Relaxed structures: Al2Cu

One point defect at a time was put into Al2Cu: Al vacancy; N interstitial; C interstitial. The perfect cell has 27 atoms. Its lattice was held, and the atoms relaxed.

A neutral Al vacancy in Al2Cu (P-3m1), 27-atom cell, relaxed in r2SCAN (VASP):
{"group": "R3m", "cell": {"a": 8.46, "c": 18.61}, "sites": [["Al", "3a", 0, 0, 0.1708], ["Al", "3a", 0, 0, 0.8393], ["Al", "9b", 0.11, 0.555, 0.7164], ["Al", "9b", 0.1102, 0.2203, 0.3842], ["Al", "9b", 0.1104, 0.2208, 0.7174], ["Al", "18c", 0.005, 0.3381, 0.1719], ["Cu", "9b", 0.2198, 0.4396, 0.611], ["Cu", "9b", 0.2212, 0.1106, 0.2767], ["Cu", "9b", 0.2219, 0.4438, 0.2786]]}

A neutral Al vacancy in Al2Cu (P-3m1), 27-atom cell, relaxed in PBEsol (VASP):
{"group": "R3m", "cell": {"a": 8.502, "c": 18.54}, "sites": [["Al", "3a", 0, 0, 0.1711], ["Al", "3a", 0, 0, 0.8403], ["Al", "9b", 0.1101, 0.2202, 0.3837], ["Al", "9b", 0.1104, 0.5552, 0.7158], ["Al", "9b", 0.1104, 0.2209, 0.7175], ["Al", "18c", 0.0064, 0.3393, 0.1722], ["Cu", "9b", 0.2192, 0.4385, 0.611], ["Cu", "9b", 0.2204, 0.1102, 0.6121], ["Cu", "9b", 0.2216, 0.1108, 0.2764]]}

A neutral N interstitial in Al2Cu (P-3m1), 27-atom cell, relaxed in r2SCAN (VASP):
{"group": "R-3m", "cell": {"a": 8.46, "c": 18.61}, "sites": [["Al", "18h", 0.1052, 0.5526, 0.2298], ["Al", "18h", 0.1087, 0.5543, 0.5621], ["Al", "18h", 0.1096, 0.2191, 0.2243], ["Cu", "3a", 0, 0, 0], ["Cu", "6c", 0, 0, 0.3281], ["Cu", "18f", 0, 0.3421, 0], ["N", "3b", 0, 0, 0.5]]}

A neutral N interstitial in Al2Cu (P-3m1), 27-atom cell, relaxed in PBEsol (VASP):
{"group": "R-3m", "cell": {"a": 8.502, "c": 18.54}, "sites": [["Al", "18h", 0.1046, 0.5523, 0.2304], ["Al", "18h", 0.1079, 0.5539, 0.5631], ["Al", "18h", 0.1096, 0.2191, 0.2241], ["Cu", "3a", 0, 0, 0], ["Cu", "6c", 0, 0, 0.3279], ["Cu", "18f", 0, 0.3444, 0], ["N", "3b", 0, 0, 0.5]]}

A neutral C interstitial in Al2Cu (P-3m1), 27-atom cell, relaxed in r2SCAN (VASP):
{"group": "R-3m", "cell": {"a": 8.46, "c": 18.61}, "sites": [["Al", "18h", 0.1041, 0.552, 0.2304], ["Al", "18h", 0.1087, 0.2173, 0.2245], ["Al", "18h", 0.1091, 0.5545, 0.5621], ["C", "3b", 0, 0, 0.5], ["Cu", "3a", 0, 0, 0], ["Cu", "6c", 0, 0, 0.3275], ["Cu", "18f", 0, 0.3429, 0]]}
